Relaxed structures: Ni2OSBr2

In Ni2OSBr2, every Br atom was replaced by Cl or I. Each began in the structure of Ni2OSBr2, and the atoms and the lattice relaxed within its symmetry.

Ni2OSBr2 (Pmm2), spin-polarized, unstable to distortion according to a learned potential, relaxed in optB88-vdW (SIESTA):
{"group": "Pmm2", "cell": {"a": 3.327, "b": 4.268, "c": 7.753}, "sites": [["Br", "1a", 0, 0, 0.6558], ["Br", "1d", 0.5, 0.5, 0.342], ["Ni", "1b", 0, 0.5, 0.1126], ["Ni", "1c", 0.5, 0, 0.8779], ["O", "1d", 0.5, 0.5, 0.9499], ["S", "1a", 0, 0, 0.0618]]}

Ni2OSCl2 (Pmm2), spin-polarized, unstable to distortion according to a learned potential, relaxed in optB88-vdW (SIESTA):
{"group": "Pmm2", "cell": {"a": 3.191, "b": 4.366, "c": 7.079}, "sites": [["Cl", "1a", 0, 0, 0.6435], ["Cl", "1d", 0.5, 0.5, 0.3504], ["Ni", "1b", 0, 0.5, 0.1203], ["Ni", "1c", 0.5, 0, 0.8673], ["O", "1d", 0.5, 0.5, 0.942], ["S", "1a", 0, 0, 0.0764]]}

Ni2OSI2 (Pmm2), relaxed in optB88-vdW (SIESTA):
{"group": "Pmm2", "cell": {"a": 3.588, "b": 4.007, "c": 8.781}, "sites": [["I", "1a", 0, 0, 0.6937], ["I", "1d", 0.5, 0.5, 0.3737], ["Ni", "1b", 0, 0.5, 0.98], ["Ni", "1c", 0.5, 0, 0.9209], ["O", "1d", 0.5, 0.5, 0.9336], ["S", "1a", 0, 0, 0.0981]]}

Ni2OSI2 (Pmm2), held on the lattice of Ni2OSBr2, relaxed in rev-vdW-DF2 (VASP):
{"group": "Pmm2", "cell": {"a": 3.301, "b": 4.27, "c": 7.874}, "sites": [["I", "1a", 0, 0, 0.6513], ["I", "1d", 0.5, 0.5, 0.3463], ["Ni", "1b", 0, 0.5, 0.1014], ["Ni", "1c", 0.5, 0, 0.8886], ["O", "1d", 0.5, 0.5, 0.9458], ["S", "1a", 0, 0, 0.0665]]}

Ni2OSI2 (Pmm2), held on the lattice of Ni2OSBr2, relaxed in optB88-vdW (SIESTA):
{"group": "Pmm2", "cell": {"a": 3.328, "b": 4.266, "c": 7.756}, "sites": [["I", "1a", 0, 0, 0.6468], ["I", "1d", 0.5, 0.5, 0.3507], ["Ni", "1b", 0, 0.5, 0.0977], ["Ni", "1c", 0.5, 0, 0.8907], ["O", "1d", 0.5, 0.5, 0.9421], ["S", "1a", 0, 0, 0.072]]}
